Tetragonal Ba3Ta2O7 from first principles

The starting structure is a calculated one from the Alexandria database (agm002175457).

Method
Structure relaxed by r2SCAN in our DFT code. Relaxed separately: PBEsol (our DFT code), the machine-learned potential SevenNet-0 and the hybrid HSE06 (our DFT code).

Computing times, on virtual CPUs of a shared AMD EPYC server
Method | k-points | One run
r2SCAN (our DFT code) | 8×8×8 | 1.8 min on 1 CPU
r2SCAN (VASP) | 8×8×8 | not given
PBEsol (our DFT code) | 8×8×8 | 45 s on 1 CPU
MVS (VASP) | 8×8×8 | not given
r2SCAN (our DFT code, second run) | 8×8×8 | 38 s on 2 CPUs
HSE06 (our DFT code) | 8×8×8 | 53 s on 12 CPUs
SevenNet-0 | n/a | under 1 s on 1 CPU
One run is the wall time to compute the 12-atom cell from scratch, at fixed geometry with those k-points, plus any analysis of its bands, orbitals and charges, which differs between methods.

HSE06 tends to make a metal's bands too wide and its moments too large, so a GGA is often nearer to measurement. The density of states is a broadened average over interpolated bands, and can be 20% or more from the value at the Fermi level itself. The k-mesh alone can make changes of about 3% in the density of states, so its trend here is hardly resolved.

Properties
Method | Formation energy (eV/atom) | Bulk modulus (GPa) | Density of states within 0.4 eV of E_F (states/eV per atom) | Shear modulus (GPa)
r2SCAN | −3.092 | n/a | 0.24 | n/a
PBEsol | −2.939 | 152 | 0.24 | 72
SevenNet-0 | −2.868 | 107 | n/a | 50
HSE06 | −2.877 | 150 | 0.19 | 73

Stability
At 0 K, PBEsol finds no imaginary vibration at the zone centre.

Structure
{"space_group": "I4/mmm (No. 139)", "abc_angstrom": [4.079, 4.079, 21.692], "angles": [90, 90, 90], "sites": [["O", "2b", 0, 0, 0.5], ["O", "4e", 0, 0, 0.3101], ["O", "8g", 0, 0.5, 0.0948], ["Ba", "2a", 0, 0, 0], ["Ba", "4e", 0, 0, 0.1866], ["Ta", "4e", 0, 0, 0.4052]]}